Crystal record: La6AsP4Bi (C2/m)

La6AsP4Bi was built from Y6As5Bi (C2/m) by replacing 80% of the As by P in an ordered pattern, then replacing Y by La.

We optimised the atoms and lattice with plane-wave r2SCAN in VASP, keeping the symmetry. We then ran MS2 (VASP) on the result. For comparison we relaxed it with PBEsol (VASP) and the machine-learned potential MACE-MPA-0.

Computing times, on virtual CPUs of a shared Intel Xeon server
Method | k-points | One run
r2SCAN (VASP) | 5×5×5 | 10 min on 8 CPUs
PBEsol (VASP) | 5×5×5 | 2.6 min on 12 CPUs
MS2 (VASP) | 5×5×5 | 18 min on 2 CPUs
MGGAC (VASP) | 5×5×5 | 12 min on 2 CPUs
HSE06 (VASP) | 6×6×6 | 82 min on 16 CPUs
MACE-MPA-0 | n/a | under 1 s on 1 CPU
One run is the wall time to compute the 12-atom cell from scratch, at fixed geometry with those k-points, plus any analysis of its bands, orbitals and charges, which differs between methods. HSE06 (VASP) takes its exact exchange from every second k-point along each axis.

The formation energy's elemental references include orthorhombic P. The density of states is a broadened average over interpolated bands, and can be 20% or more from the value at the Fermi level itself.

The crystal is monoclinic (C2/m). Its primitive cell in extended XYZ format, in Å:
12
Lattice="-1.2848 -6.5665 -3.569 -1.2848 6.5665 -3.569 7.5769 0 -0.0112" pbc="T T T"
As 2.504 0 -3.575
P -1.285 -2.185 -3.569
P -1.285 2.185 -3.569
P 2.504 -4.404 -3.575
P 2.504 4.404 -3.575
La 4.965 0 -1.859
La 0.043 0 -5.29
La 3.74 -2.315 -5.304
La 1.267 2.315 -1.845
La 1.267 -2.315 -1.845
La 3.74 2.315 -5.304
Bi 0 0 0

At 0 K, MACE-MPA-0 finds no imaginary vibration at the zone centre.

Property | r2SCAN | PBEsol | MACE-MPA-0 | MS2
Formation energy (eV/atom) | −1.716 | −1.442 | −1.470 | n/a
Volume per atom (Å³) | 29.61 | 28.30 | 29.44 | n/a
Bulk modulus (GPa) | n/a | n/a | 63 | n/a
Density of states within 0.4 eV of E_F (states/eV per atom) | 0.12 | 0.24 | n/a | 0.18

It has no band gap in r2SCAN. It has none in HSE06 either. r2SCAN in the program GPAW has no result, as it didn't converge within the allowed steps. PBEsol in the program GPAW has no result, as it didn't converge within the allowed steps.